Relaxed structures: W2SeTe3

Hydrostatic pressure was applied to W2SeTe3. The atoms and the lattice relaxed at each pressure.

W2SeTe3 (P3m1), at 2 GPa, relaxed in PBE+D3(BJ) (VASP):
{"group": "P3m1", "cell": {"a": 3.414, "c": 13.245}, "sites": [["Se", "1a", 0, 0, 0.1177], ["Te", "1a", 0, 0, 0.3808], ["Te", "1c", "2/3", "1/3", 0.6139], ["Te", "1c", "2/3", "1/3", 0.894], ["W", "1a", 0, 0, 0.7538], ["W", "1c", "2/3", "1/3", 0.2398]]}

W2SeTe3 (P3m1), at 4 GPa, relaxed in PBE+D3(BJ) (VASP):
{"group": "P3m1", "cell": {"a": 3.389, "c": 13.076}, "sites": [["Se", "1a", 0, 0, 0.1157], ["Te", "1a", 0, 0, 0.3827], ["Te", "1c", "2/3", "1/3", 0.6119], ["Te", "1c", "2/3", "1/3", 0.8962], ["W", "1a", 0, 0, 0.7539], ["W", "1c", "2/3", "1/3", 0.2396]]}

W2SeTe3 (P3m1), at 6 GPa, relaxed in PBE+D3(BJ) (VASP):
{"group": "P3m1", "cell": {"a": 3.366, "c": 12.95}, "sites": [["Se", "1a", 0, 0, 0.1141], ["Te", "1a", 0, 0, 0.3843], ["Te", "1c", "2/3", "1/3", 0.6103], ["Te", "1c", "2/3", "1/3", 0.8979], ["W", "1a", 0, 0, 0.7539], ["W", "1c", "2/3", "1/3", 0.2395]]}
